Orthorhombic MgCaZn3O5 from first principles

MgCaZn3O5 was built from MgCdZn3O5 (Imm2; itself made from ZnO by substitution) by replacing Cd by Ca.

Structure relaxed by r2SCAN in our DFT code. Relaxed separately: the hybrid HSE06 (our DFT code) and PBEsol (VASP).

Computing times, on virtual CPUs of a shared Intel Xeon server
Method | k-points | One run
r2SCAN (our DFT code) | 9×9×9 | 2.2 min on 2 CPUs
PBEsol (VASP) | 9×9×9 | not given
HSE06 (our DFT code) | 9×9×9 | 2.1 min on 12 CPUs
HISS (our DFT code) | 9×9×9 | 2.6 min on 12 CPUs
One run is the wall time to compute the 10-atom cell from scratch, at fixed geometry with those k-points, plus any analysis of its bands, orbitals and charges, which differs between methods.

The crystal is orthorhombic (Imm2). Its primitive cell in POSCAR format:
MgCaZn3O5
1.0
0 -3.3423 0
-3.3304 0 0
1.6652 -1.6712 -11.487
O Mg Zn Ca
5 1 3 1
Direct
0.9566 0.5434 0.0867
0.3623 0.1377 0.2754
0.7371 0.7629 0.5257
0.1432 0.3568 0.7136
0.5502 0.9498 0.8997
0.4107 0.5893 0.1786
0.0036 0.9964 0.9927
0.1899 0.8101 0.6202
0.5969 0.4031 0.8062
0.7994 0.2006 0.4012

Ca has 4 O at 2.19 to 2.21 Å; Mg has 4 O at 1.98 to 2.00 Å; Zn has 4 O at 1.98 to 1.99 Å.

At 0 K, the machine-learned potential SevenNet-l3i5 finds no imaginary vibration in a supercell of 40 atoms.

Property | r2SCAN | HSE06 | PBEsol
Band gap (eV) | 1.90 | 3.10 | 1.36
Formation energy (eV/atom) | −2.105 | −1.981 | −1.968
Volume per atom (Å³) | 12.79 | 12.89 | 12.80
Harmonic-mean electron mass (m_e) | 0.301 | 0.321 | 0.263
Harmonic-mean hole mass (m_e) | 2.06 | 2.15 | 2.02

In r2SCAN the gap is indirect; the valence edge is mainly O p and Zn d; the conduction edge is mainly Zn s, O s and Ca s. The hybrid HISS in our DFT code disagrees on the band gap, giving 3.98 eV.